Relaxed structures: Li3GaN2

Biaxial strain was applied to Li3GaN2 in the (110) plane. Positive strain is tensile. The atoms and the rest of the lattice relaxed, so that the only stress is the imposed one.

Li3GaN2 (Ia-3), relaxed in r2SCAN:
{"group": "Ia-3", "cell": {"a": 9.559}, "sites": [["Ga", "16c", 0.118, 0.118, 0.118], ["Li", "48e", 0.1146, 0.1464, 0.3776], ["N", "8a", 0, 0, 0], ["N", "24d", 0, 0.25, 0.2274]]}

Li3GaN2 (Ia-3), relaxed in PBEsol:
{"group": "Ia-3", "cell": {"a": 9.557}, "sites": [["Ga", "16c", 0.1319, 0.1319, 0.1319], ["Li", "48e", 0.1036, 0.1355, 0.8723], ["N", "8b", 0.25, 0.25, 0.25], ["N", "24d", 0, 0.25, 0.0222]]}

Li3GaN2 (Ia-3), -1% biaxial strain in the (110) plane, relaxed in r2SCAN:
{"group": "C2/c", "cell": {"a": 13.383, "b": 9.463, "c": 9.531, "beta": 134.6}, "sites": [["Ga", "8f", 0.1182, 0.118, 0.7363], ["Ga", "8f", 0.1184, 0.3812, 0.4998], ["Li", "8f", 0.1148, 0.1213, 0.4684], ["Li", "8f", 0.1148, 0.3782, 0.7609], ["Li", "8f", 0.1219, 0.1465, 0.2369], ["Li", "8f", 0.122, 0.354, 0.007], ["Li", "8f", 0.1462, 0.1153, 0.0241], ["Li", "8f", 0.1464, 0.3851, 0.2682], ["N", "4a", 0, 0, 0], ["N", "4b", 0, 0.5, 0], ["N", "4e", 0, 0.2287, 0.75], ["N", "4e", 0, 0.2718, 0.25], ["N", "8f", 0.2283, 0.25, 0.7277], ["N", "8f", 0.2494, 0.0003, 0.9777]]}

Li3GaN2 (Ia-3), -1% biaxial strain in the (110) plane, relaxed in PBEsol:
{"group": "C2/c", "cell": {"a": 13.38, "b": 9.461, "c": 9.529, "beta": 134.59}, "sites": [["Ga", "8f", 0.1183, 0.118, 0.7365], ["Ga", "8f", 0.1185, 0.3811, 0.4997], ["Li", "8f", 0.1147, 0.1213, 0.4683], ["Li", "8f", 0.1147, 0.3782, 0.7608], ["Li", "8f", 0.1218, 0.1465, 0.2368], ["Li", "8f", 0.1219, 0.354, 0.0071], ["Li", "8f", 0.1462, 0.1153, 0.0242], ["Li", "8f", 0.1465, 0.3852, 0.2681], ["N", "4a", 0, 0, 0], ["N", "4b", 0, 0.5, 0], ["N", "4e", 0, 0.2291, 0.75], ["N", "4e", 0, 0.2714, 0.25], ["N", "8f", 0.2287, 0.25, 0.7281], ["N", "8f", 0.2494, 0.0003, 0.9781]]}

Li3GaN2 (Ia-3), -2% biaxial strain in the (110) plane, relaxed in r2SCAN:
{"group": "C2/c", "cell": {"a": 13.248, "b": 9.368, "c": 9.504, "beta": 134.18}, "sites": [["Ga", "8f", 0.1184, 0.1178, 0.7364], ["Ga", "8f", 0.1187, 0.3804, 0.4995], ["Li", "8f", 0.115, 0.1204, 0.4686], ["Li", "8f", 0.1151, 0.3788, 0.7608], ["Li", "8f", 0.1214, 0.1465, 0.2369], ["Li", "8f", 0.1216, 0.3543, 0.0064], ["Li", "8f", 0.1459, 0.1161, 0.0242], ["Li", "8f", 0.1464, 0.385, 0.2676], ["N", "4a", 0, 0, 0], ["N", "4b", 0, 0.5, 0], ["N", "4e", 0, 0.23, 0.75], ["N", "4e", 0, 0.2711, 0.25], ["N", "8f", 0.2291, 0.2501, 0.728], ["N", "8f", 0.2489, 0.0006, 0.9779]]}

Li3GaN2 (Ia-3), -2% biaxial strain in the (110) plane, relaxed in PBEsol:
{"group": "C2/c", "cell": {"a": 13.245, "b": 9.366, "c": 9.504, "beta": 134.17}, "sites": [["Ga", "8f", 0.1307, 0.1303, 0.9995], ["Ga", "8f", 0.1318, 0.3679, 0.2634], ["Li", "8f", 0.1036, 0.1296, 0.4685], ["Li", "8f", 0.1043, 0.3712, 0.7393], ["Li", "8f", 0.1283, 0.366, 0.5242], ["Li", "8f", 0.1289, 0.1352, 0.7325], ["Li", "8f", 0.1346, 0.1035, 0.2633], ["Li", "8f", 0.1349, 0.3956, 0.0065], ["N", "4c", 0.25, 0.25, 0], ["N", "4d", 0.25, 0.25, 0.5], ["N", "4e", 0, 0.0207, 0.75], ["N", "4e", 0, 0.4804, 0.25], ["N", "8f", 0.0205, 0.2506, 0.0217], ["N", "8f", 0.2489, 0.0001, 0.2284]]}

Li3GaN2 (Ia-3), -3% biaxial strain in the (110) plane, relaxed in r2SCAN:
{"group": "C2/c", "cell": {"a": 13.113, "b": 9.272, "c": 9.48, "beta": 133.76}, "sites": [["Ga", "8f", 0.1185, 0.1177, 0.7366], ["Ga", "8f", 0.119, 0.3797, 0.4993], ["Li", "8f", 0.1151, 0.1196, 0.4688], ["Li", "8f", 0.1153, 0.3794, 0.7606], ["Li", "8f", 0.121, 0.1465, 0.2369], ["Li", "8f", 0.1213, 0.3546, 0.0057], ["Li", "8f", 0.1456, 0.1168, 0.0242], ["Li", "8f", 0.1463, 0.385, 0.2669], ["N", "4a", 0, 0, 0], ["N", "4b", 0, 0.5, 0], ["N", "4e", 0, 0.2313, 0.75], ["N", "4e", 0, 0.2706, 0.25], ["N", "8f", 0.2299, 0.2503, 0.7282], ["N", "8f", 0.2483, 0.001, 0.9781]]}

Li3GaN2 (Ia-3), -3% biaxial strain in the (110) plane, relaxed in PBEsol:
{"group": "C2/c", "cell": {"a": 13.11, "b": 9.27, "c": 9.48, "beta": 133.74}, "sites": [["Ga", "8f", 0.1186, 0.1177, 0.7368], ["Ga", "8f", 0.1191, 0.3795, 0.4992], ["Li", "8f", 0.115, 0.1196, 0.4687], ["Li", "8f", 0.1152, 0.3794, 0.7604], ["Li", "8f", 0.121, 0.1464, 0.2368], ["Li", "8f", 0.1213, 0.3546, 0.0058], ["Li", "8f", 0.1456, 0.1168, 0.0242], ["Li", "8f", 0.1464, 0.3852, 0.2669], ["N", "4a", 0, 0, 0], ["N", "4b", 0, 0.5, 0], ["N", "4e", 0, 0.2317, 0.75], ["N", "4e", 0, 0.2701, 0.25], ["N", "8f", 0.2302, 0.2503, 0.7285], ["N", "8f", 0.2483, 0.001, 0.9785]]}

Li3GaN2 (Ia-3), -3% biaxial strain in the (110) plane, other dimensions held, relaxed in r2SCAN:
{"group": "C2/c", "cell": {"a": 13.113, "b": 9.272, "c": 9.417, "beta": 134.13}, "sites": [["Ga", "8f", 0.1303, 0.3701, 0.9995], ["Ga", "8f", 0.1315, 0.1318, 0.2626], ["Li", "8f", 0.1039, 0.3697, 0.4694], ["Li", "8f", 0.1046, 0.1297, 0.739], ["Li", "8f", 0.1291, 0.1332, 0.5248], ["Li", "8f", 0.1297, 0.3653, 0.7336], ["Li", "8f", 0.134, 0.3962, 0.2634], ["Li", "8f", 0.1342, 0.1045, 0.005], ["N", "4c", 0.25, 0.25, 0], ["N", "4d", 0.25, 0.25, 0.5], ["N", "4e", 0, 0.0183, 0.25], ["N", "4e", 0, 0.4803, 0.75], ["N", "8f", 0.0194, 0.2493, 0.0205], ["N", "8f", 0.2488, 0.4998, 0.2295]]}

Li3GaN2 (Ia-3), -3% biaxial strain in the (110) plane, other dimensions held, relaxed in PBEsol:
{"group": "C2/c", "cell": {"a": 13.11, "b": 9.27, "c": 9.414, "beta": 134.13}, "sites": [["Ga", "8f", 0.1302, 0.1297, 0.9995], ["Ga", "8f", 0.1313, 0.3682, 0.2624], ["Li", "8f", 0.104, 0.1303, 0.4694], ["Li", "8f", 0.1046, 0.3702, 0.7391], ["Li", "8f", 0.1291, 0.3667, 0.5247], ["Li", "8f", 0.1297, 0.1349, 0.7337], ["Li", "8f", 0.1341, 0.1039, 0.2636], ["Li", "8f", 0.1343, 0.3955, 0.0051], ["N", "4c", 0.25, 0.25, 0], ["N", "4d", 0.25, 0.25, 0.5], ["N", "4e", 0, 0.0192, 0.75], ["N", "4e", 0, 0.4821, 0.25], ["N", "8f", 0.0189, 0.2507, 0.02], ["N", "8f", 0.2489, 0.0002, 0.2299]]}
